Relaxed structures: GeSc2Te4

In GeSc2Te4, every Te atom was replaced by S or Se. Each began in the structure of GeSc2Te4, and the atoms and the lattice relaxed within its symmetry.

GeSc2Te4 (R3m), relaxed in optB88-vdW (CP2K):
{"group": "R3m", "cell": {"a": 4.127, "c": 43.738}, "sites": [["Ge", "3a", 0, 0, 0.0064], ["Sc", "3a", 0, 0, 0.2413], ["Sc", "3a", 0, 0, 0.4878], ["Te", "3a", 0, 0, 0.119], ["Te", "3a", 0, 0, 0.3745], ["Te", "3a", 0, 0, 0.611], ["Te", "3a", 0, 0, 0.8651]]}

GeSc2S4 (R3m), relaxed in rVV10 (our DFT code):
{"group": "R3m", "cell": {"a": 3.711, "c": 39.041}, "sites": [["Ge", "3a", 0, 0, 0.0114], ["S", "3a", 0, 0, 0.1207], ["S", "3a", 0, 0, 0.3778], ["S", "3a", 0, 0, 0.6062], ["S", "3a", 0, 0, 0.8636], ["Sc", "3a", 0, 0, 0.2399], ["Sc", "3a", 0, 0, 0.4855]]}

GeSc2S4 (R3m), relaxed in optB88-vdW (CP2K):
{"group": "R3m", "cell": {"a": 3.687, "c": 39.008}, "sites": [["Ge", "3a", 0, 0, 0.9885], ["S", "3a", 0, 0, 0.1366], ["S", "3a", 0, 0, 0.3942], ["S", "3a", 0, 0, 0.6216], ["S", "3a", 0, 0, 0.8791], ["Sc", "3a", 0, 0, 0.5142], ["Sc", "3a", 0, 0, 0.7606]]}

GeSc2Se4 (R3m), relaxed in rVV10 (our DFT code):
{"group": "R3m", "cell": {"a": 3.868, "c": 40.686}, "sites": [["Ge", "3a", 0, 0, 0.0094], ["Sc", "3a", 0, 0, 0.2408], ["Sc", "3a", 0, 0, 0.486], ["Se", "3a", 0, 0, 0.1192], ["Se", "3a", 0, 0, 0.3768], ["Se", "3a", 0, 0, 0.6088], ["Se", "3a", 0, 0, 0.8641]]}

GeSc2Se4 (R3m), relaxed in optB88-vdW (CP2K):
{"group": "R3m", "cell": {"a": 3.849, "c": 41.042}, "sites": [["Ge", "3a", 0, 0, 0.9908], ["Sc", "3a", 0, 0, 0.5132], ["Sc", "3a", 0, 0, 0.7598], ["Se", "3a", 0, 0, 0.1358], ["Se", "3a", 0, 0, 0.3922], ["Se", "3a", 0, 0, 0.6234], ["Se", "3a", 0, 0, 0.8797]]}
